Relaxed structures: Zr2SnS6

In Zr2SnS6, one S atom in 24 (site 3 of 3) was replaced by Se or Te. All runs used one cell of 36 atoms, in which the atoms and the lattice relaxed.

Se substituting for S (site 3 of 3) in Zr2SnS6 (P-3m1), 1 in 24, relaxed in HSE06+D3 (VASP):
{"group": "P3m1", "cell": {"a": 7.323, "c": 18.142}, "sites": [["S", "1a", 0, 0, 0.5804], ["S", "1a", 0, 0, 0.9127], ["S", "1b", "1/3", "2/3", 0.085], ["S", "1b", "1/3", "2/3", 0.4211], ["S", "1b", "1/3", "2/3", 0.7542], ["S", "3d", 0.0005, 0.5003, 0.5807], ["S", "3d", 0.3325, 0.1663, 0.0858], ["S", "3d", 0.3334, 0.1667, 0.7542], ["S", "3d", 0.3342, 0.1671, 0.4214], ["S", "3d", 0.5, 0, 0.9127], ["S", "3d", 0.5, 0, 0.244], ["Se", "1a", 0, 0, 0.2541], ["Sn", "1c", "2/3", "1/3", 0.5014], ["Sn", "3d", 0.1667, 0.3334, 0.5008], ["Zr", "1c", "2/3", "1/3", 0.1653], ["Zr", "1c", "2/3", "1/3", 0.8335], ["Zr", "3d", 0.1667, 0.3333, 0.8335], ["Zr", "3d", 0.1677, 0.3354, 0.1643]]}

Se substituting for S (site 3 of 3) in Zr2SnS6 (P-3m1), 1 in 24, relaxed in rVV10 (our DFT code):
{"group": "P3m1", "cell": {"a": 7.438, "c": 17.575}, "sites": [["S", "1a", 0, 0, 0.5857], ["S", "1a", 0, 0, 0.9162], ["S", "1b", "1/3", "2/3", 0.0813], ["S", "1b", "1/3", "2/3", 0.4153], ["S", "1b", "1/3", "2/3", 0.7511], ["S", "3d", 0.0003, 0.5001, 0.2473], ["S", "3d", 0.0014, 0.5007, 0.5863], ["S", "3d", 0.3328, 0.1664, 0.0824], ["S", "3d", 0.3333, 0.1667, 0.7509], ["S", "3d", 0.3353, 0.1677, 0.416], ["S", "3d", 0.5001, 0.0001, 0.9162], ["Se", "1a", 0, 0, 0.258], ["Sn", "1c", "2/3", "1/3", 0.5021], ["Sn", "3d", 0.1668, 0.3335, 0.5006], ["Zr", "1c", "2/3", "1/3", 0.1658], ["Zr", "1c", "2/3", "1/3", 0.8336], ["Zr", "3d", 0.1667, 0.3333, 0.8336], ["Zr", "3d", 0.1677, 0.3355, 0.1637]]}

Se substituting for S (site 3 of 3) in Zr2SnS6 (P-3m1), 1 in 24, relaxed in r2SCAN+D3(BJ) (our DFT code):
{"group": "P3m1", "cell": {"a": 7.344, "c": 17.671}, "sites": [["S", "1a", 0, 0, 0.5832], ["S", "1a", 0, 0, 0.9152], ["S", "1b", "1/3", "2/3", 0.0823], ["S", "1b", "1/3", "2/3", 0.4182], ["S", "1b", "1/3", "2/3", 0.7523], ["S", "3d", 0.0001, 0.5001, 0.2461], ["S", "3d", 0.0009, 0.5004, 0.5836], ["S", "3d", 0.3328, 0.1664, 0.0833], ["S", "3d", 0.3333, 0.1667, 0.7522], ["S", "3d", 0.3347, 0.1674, 0.4187], ["S", "3d", 0.5, 0.0001, 0.9152], ["Se", "1a", 0, 0, 0.256], ["Sn", "1c", "2/3", "1/3", 0.5017], ["Sn", "3d", 0.1667, 0.3335, 0.5008], ["Zr", "1c", "2/3", "1/3", 0.1653], ["Zr", "1c", "2/3", "1/3", 0.8337], ["Zr", "3d", 0.1667, 0.3333, 0.8338], ["Zr", "3d", 0.1677, 0.3354, 0.1638]]}

Te substituting for S (site 3 of 3) in Zr2SnS6 (P-3m1), 1 in 24, relaxed in HSE06+D3 (VASP):
{"group": "P3m1", "cell": {"a": 7.337, "c": 18.35}, "sites": [["S", "1a", 0, 0, 0.5827], ["S", "1a", 0, 0, 0.9112], ["S", "1b", "1/3", "2/3", 0.0808], ["S", "1b", "1/3", "2/3", 0.4253], ["S", "1b", "1/3", "2/3", 0.755], ["S", "3d", 0.0016, 0.5008, 0.5834], ["S", "3d", 0.3315, 0.1657, 0.0828], ["S", "3d", 0.3334, 0.1667, 0.755], ["S", "3d", 0.3357, 0.1679, 0.4262], ["S", "3d", 0.5, 0, 0.9113], ["S", "3d", 0.5002, 0.0004, 0.2384], ["Sn", "1c", "2/3", "1/3", 0.5059], ["Sn", "3d", 0.1668, 0.3337, 0.5043], ["Te", "1a", 0, 0, 0.2638], ["Zr", "1c", "2/3", "1/3", 0.1617], ["Zr", "1c", "2/3", "1/3", 0.8332], ["Zr", "3d", 0.1667, 0.3333, 0.8332], ["Zr", "3d", 0.1691, 0.3383, 0.1589]]}

Te substituting for S (site 3 of 3) in Zr2SnS6 (P-3m1), 1 in 24, relaxed in rVV10 (our DFT code):
{"group": "P3m1", "cell": {"a": 7.454, "c": 17.742}, "sites": [["S", "1a", 0, 0, 0.5871], ["S", "1a", 0, 0, 0.9148], ["S", "1b", "1/3", "2/3", 0.0772], ["S", "1b", "1/3", "2/3", 0.4183], ["S", "1b", "1/3", "2/3", 0.7519], ["S", "3d", 0.0002, 0.5001, 0.2425], ["S", "3d", 0.0042, 0.5021, 0.5888], ["S", "3d", 0.332, 0.166, 0.0798], ["S", "3d", 0.3332, 0.1666, 0.7515], ["S", "3d", 0.339, 0.1695, 0.4204], ["S", "3d", 0.5002, 0.0004, 0.9148], ["Sn", "1c", "2/3", "1/3", 0.5074], ["Sn", "3d", 0.167, 0.3339, 0.5032], ["Te", "1a", 0, 0, 0.2684], ["Zr", "1c", "2/3", "1/3", 0.1636], ["Zr", "1c", "2/3", "1/3", 0.8331], ["Zr", "3d", 0.1666, 0.3333, 0.8333], ["Zr", "3d", 0.1693, 0.3385, 0.1584]]}

Te substituting for S (site 3 of 3) in Zr2SnS6 (P-3m1), 1 in 24, relaxed in r2SCAN+D3(BJ) (our DFT code):
{"group": "P3m1", "cell": {"a": 7.36, "c": 17.859}, "sites": [["S", "1a", 0, 0, 0.5851], ["S", "1a", 0, 0, 0.9138], ["S", "1b", "1/3", "2/3", 0.0781], ["S", "1b", "1/3", "2/3", 0.4219], ["S", "1b", "1/3", "2/3", 0.7531], ["S", "3d", 0.0029, 0.5015, 0.5863], ["S", "3d", 0.3319, 0.1659, 0.0804], ["S", "3d", 0.3333, 0.1666, 0.7528], ["S", "3d", 0.3375, 0.1688, 0.4235], ["S", "3d", 0.5, 0.0001, 0.2407], ["S", "3d", 0.5001, 0.0002, 0.9138], ["Sn", "1c", "2/3", "1/3", 0.5068], ["Sn", "3d", 0.1669, 0.3338, 0.5039], ["Te", "1a", 0, 0, 0.266], ["Zr", "1c", "2/3", "1/3", 0.1622], ["Zr", "1c", "2/3", "1/3", 0.8333], ["Zr", "3d", 0.1666, 0.3333, 0.8334], ["Zr", "3d", 0.1692, 0.3384, 0.1584]]}
